Relaxed structures: Fe6Co2PtNi

In Fe6Co2PtNi, every Pt atom was replaced by Mn or Pd. Each began in the structure of Fe6Co2PtNi, and the atoms and the lattice relaxed within its symmetry.

Fe6Co2PtNi (P4mm), spin-polarized, relaxed in HSE06:
{"group": "P4mm", "cell": {"a": 2.819, "c": 15.681}, "sites": [["Co", "1b", 0.5, 0.5, 0.2005], ["Co", "1b", 0.5, 0.5, 0.3875], ["Fe", "1a", 0, 0, 0.1071], ["Fe", "1a", 0, 0, 0.2919], ["Fe", "1a", 0, 0, 0.4794], ["Fe", "1a", 0, 0, 0.7092], ["Fe", "1a", 0, 0, 0.9094], ["Fe", "1b", 0.5, 0.5, 0.0083], ["Ni", "1b", 0.5, 0.5, 0.8183], ["Pt", "1b", 0.5, 0.5, 0.5885]]}

Fe6Co2PdNi (P4mm), spin-polarized, relaxed in HSE06:
{"group": "P4mm", "cell": {"a": 2.824, "c": 15.6}, "sites": [["Co", "1b", 0.5, 0.5, 0.2002], ["Co", "1b", 0.5, 0.5, 0.3875], ["Fe", "1a", 0, 0, 0.1064], ["Fe", "1a", 0, 0, 0.2915], ["Fe", "1a", 0, 0, 0.479], ["Fe", "1a", 0, 0, 0.71], ["Fe", "1a", 0, 0, 0.9103], ["Fe", "1b", 0.5, 0.5, 0.0083], ["Ni", "1b", 0.5, 0.5, 0.8187], ["Pd", "1b", 0.5, 0.5, 0.5881]]}
